Relaxed structures: SrIrIn2Ga2

One point defect at a time was put into SrIrIn2Ga2: Ir vacancy; Ir interstitial. The perfect cell has 24 atoms. Its lattice was held, and the atoms relaxed.

SrIrIn2Ga2 (Pmma), relaxed in PBEsol:
{"group": "Pmma", "cell": {"a": 8.305, "b": 4.215, "c": 7.254}, "sites": [["Ga", "2a", 0, 0, 0], ["Ga", "2f", 0.25, 0.5, 0.0593], ["In", "4j", 0.0586, 0.5, 0.701], ["Ir", "2e", 0.25, 0, 0.8371], ["Sr", "2e", 0.25, 0, 0.3835]]}

A neutral Ir vacancy in SrIrIn2Ga2 (Pmma), 24-atom cell, relaxed in r2SCAN:
{"group": "Fmm2", "cell": {"a": 8.511, "b": 16.68, "c": 14.657}, "sites": [["Ga", "8b", 0.25, 0.25, 0.4041], ["Ga", "8c", 0, 0.1107, 0.3838], ["Ga", "8c", 0, 0.128, 0.8738], ["Ga", "8d", 0.2434, 0, 0.3445], ["In", "16e", 0.2474, 0.0951, 0.0189], ["In", "16e", 0.2482, 0.1554, 0.2284], ["Ir", "4a", 0, 0, 0.9476], ["Ir", "8c", 0, 0.2445, 0.2992], ["Sr", "4a", 0, 0, 0.1783], ["Sr", "4a", 0, 0, 0.6825], ["Sr", "8c", 0, 0.2464, 0.5676]]}

A neutral Ir vacancy in SrIrIn2Ga2 (Pmma), 24-atom cell, relaxed in PBEsol:
{"group": "Fmm2", "cell": {"a": 8.429, "b": 16.611, "c": 14.508}, "sites": [["Ga", "8b", 0.25, 0.25, 0.4041], ["Ga", "8c", 0, 0.1101, 0.3842], ["Ga", "8c", 0, 0.1278, 0.8734], ["Ga", "8d", 0.2448, 0, 0.3442], ["In", "16e", 0.2475, 0.0957, 0.0204], ["In", "16e", 0.2491, 0.1548, 0.2271], ["Ir", "4a", 0, 0, 0.9498], ["Ir", "8c", 0, 0.2441, 0.2981], ["Sr", "4a", 0, 0, 0.1791], ["Sr", "4a", 0, 0, 0.6819], ["Sr", "8c", 0, 0.2467, 0.5675]]}

A neutral Ir interstitial in SrIrIn2Ga2 (Pmma), 24-atom cell, relaxed in r2SCAN:
{"group": "C2/m", "cell": {"a": 14.657, "b": 8.511, "c": 11.102, "beta": 131.3}, "sites": [["Ga", "4e", 0.25, 0.25, 0], ["Ga", "4h", 0, 0.2942, 0.5], ["Ga", "4i", 0.1563, 0.5, 0.7542], ["Ga", "4i", 0.1685, 0, 0.7898], ["In", "4i", 0.0657, 0.5, 0.9327], ["In", "4i", 0.0689, 0, 0.9469], ["In", "4i", 0.1198, 0.5, 0.4376], ["In", "4i", 0.1257, 0, 0.4107], ["Ir", "2c", 0, 0, 0.5], ["Ir", "8j", 0.0434, 0.2478, 0.7521], ["Sr", "8j", 0.1917, 0.2603, 0.2529]]}

A neutral Ir interstitial in SrIrIn2Ga2 (Pmma), 24-atom cell, relaxed in PBEsol:
{"group": "C2/m", "cell": {"a": 14.508, "b": 8.429, "c": 11.027, "beta": 131.13}, "sites": [["Ga", "4e", 0.25, 0.25, 0], ["Ga", "4h", 0, 0.2957, 0.5], ["Ga", "4i", 0.1574, 0.5, 0.757], ["Ga", "4i", 0.1694, 0, 0.7905], ["In", "4i", 0.0646, 0.5, 0.9336], ["In", "4i", 0.0685, 0, 0.9474], ["In", "4i", 0.1206, 0.5, 0.4372], ["In", "4i", 0.1275, 0, 0.4116], ["Ir", "2c", 0, 0, 0.5], ["Ir", "8j", 0.0421, 0.2476, 0.7517], ["Sr", "8j", 0.1923, 0.2601, 0.2534]]}
